Monoclinic Cd4ZnSe3S2 from first principles

This crystal was derived from Cd4ZnS5 (Cm; itself made from CdS by substitution) by replacing 60% of the S by Se in an ordered pattern.

How was it computed?
GPAW relaxed the cell in PBEsol, with GPAW's PBE PAW data sets, plane waves to 550 eV, Gaussian smearing of 0.02 eV. That geometry also served for the hybrid HSE06@PBE (GPAW). A copy was also relaxed with the machine-learned potential PET-OMAD-S.

Computing times, on virtual CPUs of a shared server
Method | k-points | One run
PBEsol (GPAW) | 6×6×6 | 5.9 min on 8 CPUs
MS2 (VASP) | 6×6×6 | not given
HSE06@PBE (GPAW) | 4×4×4 | 20 min on 8 CPUs
PET-OMAD-S | n/a | under 1 s on 1 CPU
One run is the wall time to compute the 10-atom cell from scratch, at fixed geometry with those k-points, plus any analysis of its bands, orbitals and charges, which differs between methods.

The formation energy's elemental references include the S8 molecule.

What does the calculation predict?
Property | PBEsol | HSE06@PBE | PET-OMAD-S
Band gap (eV) | 0.68 | 1.65 | n/a
Formation energy (eV/atom) | −0.608 | n/a | −0.607
Volume per atom (Å³) | 25.35 | n/a | 25.45
Bulk modulus (GPa) | n/a | n/a | 56

In PBEsol the gap is direct; the valence edge is mainly Se p; the conduction edge is mainly Cd s, S s and Se s. Local-orbital PW91 in the program SIESTA disagrees on the volume per atom, giving 27.24 Å³.

What is known of its stability?
At 0 K, PET-OMAD-S finds no imaginary vibration in a supercell of 80 atoms. Its PBEsol energy of mixing from Cd4ZnS5 and Cd4ZnSe5 in the Cm structure is +8 meV/atom.

Where are the atoms?
The crystal is monoclinic (Cm). Its primitive cell in POSCAR format:
Cd4ZnSe3S2
1.0
0 -4.1325 0
-6.914 2.0663 0.0094
-1.8736 2.0663 -8.8706
Se S Zn Cd
3 2 1 4
Direct
0.8025 0.1592 0.4457
0.3861 0.9253 0.8469
0.1928 0.3581 0.0275
0.0046 0.7489 0.2603
0.6107 0.5567 0.6647
0.1919 0.5963 0.7874
0.9963 0.9837 0.0089
0.6012 0.7918 0.4107
0.8027 0.4159 0.1895
0.4113 0.2141 0.6084